Monoclinic Hf2Ta3MoC6 from first principles

The starting structure is that of TaC (Fm-3m), with 1/6 of the Ta replaced by Mo and 1/3 of the Ta replaced by Hf in one ordered arrangement.

How was it computed?
Structure relaxed by PBE in the program VASP. Relaxed separately: the machine-learned potential MACE-MPA-0.

Computing times, on virtual CPUs of a shared server
Method | k-points | One run
PBE (VASP) | 10×5×10 | 3.7 min on 6 CPUs
r2SCAN (VASP) | 10×5×10 | 3.3 min on 12 CPUs
MACE-MPA-0 | n/a | under 1 s on 1 CPU
One run is the wall time to compute the 12-atom cell from scratch, at fixed geometry with those k-points, plus any analysis of its bands, orbitals and charges, which differs between methods.

The density of states is a broadened average over interpolated bands, and can be 20% or more from the value at the Fermi level itself. The formation energy's elemental references include diamond-cubic C.

Where are the atoms?
data_Hf2Ta3MoC6
_symmetry_space_group_name_H-M 'Cm'
_symmetry_Int_Tables_number 8
_cell_length_a 13.918
_cell_length_b 3.193
_cell_length_c 6.373
_cell_angle_alpha 90
_cell_angle_beta 103.35
_cell_angle_gamma 90
loop_
_atom_site_label
_atom_site_fract_x
_atom_site_fract_y
_atom_site_fract_z
C1 0.8319 0 0.4159
C2 0.8311 0 0.9141
C3 0.1694 0 0.0823
C4 0.1687 0 0.5879
C5 0.4996 0 0.7503
C6 0.4976 0 0.2485
Mo1 0.6655 0 0.3307
Hf1 0.0013 0 0.0027
Hf2 0.0025 0 0.4993
Ta1 0.3312 0 0.6601
Ta2 0.3346 0 0.1714
Ta3 0.6667 0 0.8367

What does the calculation predict?
Property | PBE | MACE-MPA-0
Formation energy (eV/atom) | −0.653 | −0.685
Volume per atom (Å³) | 11.48 | 11.48
Bulk modulus (GPa) | n/a | 337
Density of states within 0.4 eV of E_F (states/eV per atom) | 0.32 | n/a

It has no band gap in PBE.

What is known of its stability?
At 0 K, MACE-MPA-0 finds no imaginary vibration in a supercell of 24 atoms.